Relaxed structures: NaTlAu2Te2

In NaTlAu2Te2, every Au atom was replaced by Cu or Ag. Each began in the structure of NaTlAu2Te2, and the atoms and the lattice relaxed within its symmetry.

NaTlAu2Te2 (P-3m1), relaxed in PBEsol (VASP):
{"group": "P-3m1", "cell": {"a": 4.642, "c": 8.764}, "sites": [["Au", "2d", "1/3", "2/3", 0.2305], ["Na", "1a", 0, 0, 0], ["Te", "2d", "1/3", "2/3", 0.759], ["Tl", "1b", 0, 0, 0.5]]}

NaTlAu2Te2 (P-3m1), relaxed in WC (GPAW):
{"group": "P-3m1", "cell": {"a": 4.656, "c": 8.727}, "sites": [["Au", "2d", "1/3", "2/3", 0.2313], ["Na", "1a", 0, 0, 0], ["Te", "2d", "1/3", "2/3", 0.7581], ["Tl", "1b", 0, 0, 0.5]]}

NaTlAu2Te2 (P-3m1), relaxed in TM (VASP):
{"group": "P-3m1", "cell": {"a": 4.674, "c": 8.451}, "sites": [["Au", "2d", "1/3", "2/3", 0.2357], ["Na", "1a", 0, 0, 0], ["Te", "2d", "1/3", "2/3", 0.765], ["Tl", "1b", 0, 0, 0.5]]}

NaTlCu2Te2 (P-3m1), relaxed in PBEsol (VASP):
{"group": "P-3m1", "cell": {"a": 4.363, "c": 9.121}, "sites": [["Cu", "2d", "1/3", "2/3", 0.2405], ["Na", "1a", 0, 0, 0], ["Te", "2d", "1/3", "2/3", 0.7661], ["Tl", "1b", 0, 0, 0.5]]}

NaTlCu2Te2 (P-3m1), relaxed in WC (GPAW):
{"group": "P-3m1", "cell": {"a": 4.365, "c": 9.116}, "sites": [["Cu", "2d", "1/3", "2/3", 0.242], ["Na", "1a", 0, 0, 0], ["Te", "2d", "1/3", "2/3", 0.7652], ["Tl", "1b", 0, 0, 0.5]]}

NaTlAg2Te2 (P-3m1), relaxed in PBEsol (VASP):
{"group": "P-3m1", "cell": {"a": 4.717, "c": 8.41}, "sites": [["Ag", "2d", "1/3", "2/3", 0.2367], ["Na", "1a", 0, 0, 0], ["Te", "2d", "1/3", "2/3", 0.7664], ["Tl", "1b", 0, 0, 0.5]]}

NaTlAg2Te2 (P-3m1), relaxed in WC (GPAW):
{"group": "P-3m1", "cell": {"a": 4.716, "c": 8.413}, "sites": [["Ag", "2d", "1/3", "2/3", 0.241], ["Na", "1a", 0, 0, 0], ["Te", "2d", "1/3", "2/3", 0.7658], ["Tl", "1b", 0, 0, 0.5]]}

NaTlAg2Te2 (P-3m1), relaxed in TM (VASP):
{"group": "P-3m1", "cell": {"a": 4.771, "c": 8.02}, "sites": [["Ag", "2d", "1/3", "2/3", 0.2479], ["Na", "1a", 0, 0, 0], ["Te", "2d", "1/3", "2/3", 0.7721], ["Tl", "1b", 0, 0, 0.5]]}

NaTlAg2Te2 (P-3m1), held on the lattice of NaTlAu2Te2, relaxed in r2SCAN (VASP):
{"group": "P-3m1", "cell": {"a": 4.677, "c": 8.996}, "sites": [["Ag", "2d", "1/3", "2/3", 0.2426], ["Na", "1a", 0, 0, 0], ["Te", "2d", "1/3", "2/3", 0.7715], ["Tl", "1b", 0, 0, 0.5]]}

NaTlAg2Te2 (P-3m1), held on the lattice of NaTlAu2Te2, relaxed in PBEsol (VASP):
{"group": "P-3m1", "cell": {"a": 4.642, "c": 8.764}, "sites": [["Ag", "2d", "1/3", "2/3", 0.247], ["Na", "1a", 0, 0, 0], ["Te", "2d", "1/3", "2/3", 0.7667], ["Tl", "1b", 0, 0, 0.5]]}

NaTlAg2Te2 (P-3m1), held on the lattice of NaTlAu2Te2, relaxed in WC (GPAW):
{"group": "P-3m1", "cell": {"a": 4.656, "c": 8.735}, "sites": [["Ag", "2d", "1/3", "2/3", 0.2484], ["Na", "1a", 0, 0, 0], ["Te", "2d", "1/3", "2/3", 0.7657], ["Tl", "1b", 0, 0, 0.5]]}

NaTlAg2Te2 (P-3m1), held on the lattice of NaTlAu2Te2, relaxed in TM (VASP):
{"group": "P-3m1", "cell": {"a": 4.674, "c": 8.452}, "sites": [["Ag", "2d", "1/3", "2/3", 0.2626], ["Na", "1a", 0, 0, 0], ["Te", "2d", "1/3", "2/3", 0.7739], ["Tl", "1b", 0, 0, 0.5]]}
